Relaxed structures: Ba4ZrRu3O12

In Ba4ZrRu3O12, a fraction x of the Ru atoms was replaced by Ta. Every composition used one cell of 20 atoms with 3 of these sites, and the atoms and the lattice relaxed.

Ba4ZrRu3O12 (R-3m), spin-polarized, relaxed in r2SCAN:
{"group": "R-3m", "cell": {"a": 5.813, "c": 28.791}, "sites": [["Ba", "6c", 0, 0, 0.1291], ["Ba", "6c", 0, 0, 0.2864], ["O", "18h", 0.0069, 0.5035, 0.2922], ["O", "18h", 0.0218, 0.5109, 0.1228], ["Ru", "3b", 0, 0, 0.5], ["Ru", "6c", 0, 0, 0.4128], ["Zr", "3a", 0, 0, 0]]}

Ba4ZrRu3O12 (R-3m), spin-polarized, relaxed in PBEsol:
{"group": "R-3m", "cell": {"a": 5.751, "c": 28.734}, "sites": [["Ba", "6c", 0, 0, 0.1288], ["Ba", "6c", 0, 0, 0.2863], ["O", "18h", 0.0077, 0.5038, 0.2923], ["O", "18h", 0.0204, 0.5102, 0.1232], ["Ru", "3b", 0, 0, 0.5], ["Ru", "6c", 0, 0, 0.4126], ["Zr", "3a", 0, 0, 0]]}

Ba4ZrTaRu2O12 (R-3m), spin-polarized, relaxed in PBEsol:
{"group": "R-3m", "cell": {"a": 5.822, "c": 28.587}, "sites": [["Ba", "6c", 0, 0, 0.1267], ["Ba", "6c", 0, 0, 0.2853], ["O", "18h", 0.0052, 0.5026, 0.2922], ["O", "18h", 0.0156, 0.5078, 0.1241], ["Ru", "6c", 0, 0, 0.4109], ["Ta", "3b", 0, 0, 0.5], ["Zr", "3a", 0, 0, 0]]}

Ba4ZrTa2RuO12 (R-3m), relaxed in PBEsol:
{"group": "R-3m", "cell": {"a": 5.83, "c": 29.214}, "sites": [["Ba", "6c", 0, 0, 0.1369], ["Ba", "6c", 0, 0, 0.2833], ["O", "18h", 0.008, 0.504, 0.2933], ["O", "18h", 0.0165, 0.5082, 0.1203], ["Ru", "3b", 0, 0, 0.5], ["Ta", "6c", 0, 0, 0.4119], ["Zr", "3a", 0, 0, 0]]}

Ba4ZrTa3O12 (R-3m), relaxed in PBEsol:
{"group": "R-3m", "cell": {"a": 5.936, "c": 28.588}, "sites": [["Ba", "6c", 0, 0, 0.1327], ["Ba", "6c", 0, 0, 0.2824], ["O", "18h", 0.005, 0.5025, 0.292], ["O", "18h", 0.0133, 0.5067, 0.124], ["Ta", "3b", 0, 0, 0.5], ["Ta", "6c", 0, 0, 0.4095], ["Zr", "3a", 0, 0, 0]]}
